Crystal record: In5AlAs6 (Pmm2)

In5AlAs6 was derived from In5AlP6 (Pmm2; itself made from InP by substitution) by replacing P by As.

How was it computed?
r2SCAN: meta-GGA DFT (VASP), gave the structure
PBEsol: plane-wave DFT (VASP), relaxed for itself
PET-OMat-S: machine-learned potential, relaxed for itself

Computing times, on virtual CPUs of a shared Intel Xeon server
Method | k-points | One run
r2SCAN (VASP) | 6×2×4 | not given
r2SCAN (GPAW) | 6×2×4 | 3.2 min on 8 CPUs
PBEsol (VASP) | 6×2×4 | not given
PET-OMat-S | n/a | under 1 s on 1 CPU
One run is the wall time to compute the 12-atom cell from scratch, at fixed geometry with those k-points, plus any analysis of its bands, orbitals and charges, which differs between methods.

What does the calculation predict?
Property | Method and value
Band gap (eV) | r2SCAN gives 0.40, PBEsol gives 0.00
Formation energy (eV/atom) | r2SCAN gives −0.424, PBEsol gives −0.227, PET-OMat-S gives −0.268
Volume per atom (Å³) | r2SCAN gives 27.45, PBEsol gives 27.29, PET-OMat-S gives 28.51
Bulk modulus (GPa) | PBEsol gives 57, PET-OMat-S gives 51

In r2SCAN the gap is direct; the valence edge is mainly As p; the conduction edge is mainly As s and In s. The tight-binding model GFN1-xTB has no result, as it failed a test of convergence.

What is known of its stability?
At 0 K, PBEsol finds no imaginary vibration at the zone centre.

Where are the atoms?
The crystal is orthorhombic, Pmm2 (No. 25), with a = 4.267 Å, b = 12.817 Å, c = 6.022 Å. Its sites are Al 1d (1/2, 1/2, 0.503); As 1b (0, 1/2, 0.282), 2h (1/2, 0.3439, 0.742), 2g (0, 0.1696, 0.244), 1c (1/2, 0, 0.744); In 1a (0, 0, 0.998), 2h (1/2, 0.1713, 0.499), 2g (0, 0.3407, 0.001).